Relaxed structures: BiSb3Se6

In BiSb3Se6, a fraction x of the Se atoms was replaced by S. Every composition used one cell of 20 atoms with 12 of these sites, and the atoms and the lattice relaxed.

BiSb3Se6 (Cm), relaxed in rev-vdW-DF2 (VASP):
{"group": "Cm", "cell": {"a": 7.087, "b": 4.088, "c": 19.12, "beta": 97.1}, "sites": [["Bi", "2a", 0.3008, 0.5, 0.4004], ["Sb", "2a", 0.1983, 0.5, 0.0972], ["Sb", "2a", 0.2, 0, 0.6025], ["Sb", "2a", 0.3012, 0, 0.9007], ["Se", "2a", 0.0013, 0.5, 0.5041], ["Se", "2a", 0.1049, 0, 0.3145], ["Se", "2a", 0.1065, 0.5, 0.8187], ["Se", "2a", 0.3928, 0, 0.179], ["Se", "2a", 0.3946, 0.5, 0.6841], ["Se", "2a", 0.4996, 0.5, 0.9988]]}

BiSb3S6 (Cm), relaxed in rev-vdW-DF2 (VASP):
{"group": "Cm", "cell": {"a": 6.825, "b": 3.937, "c": 18.554, "beta": 97.02}, "sites": [["Bi", "2a", 0.301, 0.5, 0.4009], ["S", "2a", 0.0013, 0.5, 0.5043], ["S", "2a", 0.1066, 0, 0.3189], ["S", "2a", 0.1082, 0.5, 0.8234], ["S", "2a", 0.3911, 0, 0.1743], ["S", "2a", 0.3929, 0.5, 0.6795], ["S", "2a", 0.4996, 0.5, 0.9988], ["Sb", "2a", 0.1981, 0.5, 0.0966], ["Sb", "2a", 0.2, 0, 0.602], ["Sb", "2a", 0.3013, 0, 0.9013]]}
